Relaxed structures: InN

Films of InN with (11-20) faces were cut to different thicknesses. Each has the bulk's composition, and bare surfaces. The in-plane lattice was held at the bulk's, and all atoms relaxed.

The (11-20) surface of InN (P63mc), 5.3 Å film, relaxed in LDA (Quantum ESPRESSO):
12
Lattice="5.6613 0 0 0 6.0635 0 0 0 16.508" pbc="T T F"
N 3.565 1.058 6.472
N 0.734 5.005 6.472
In 5.586 0.83 6.653
In 2.755 5.234 6.653
N 0.748 2.012 8.254
In 2.889 2.046 8.254
In 0.058 4.018 8.254
N 3.579 4.052 8.254
In 5.586 0.83 9.855
In 2.755 5.234 9.855
N 3.565 1.058 10.036
N 0.734 5.005 10.036
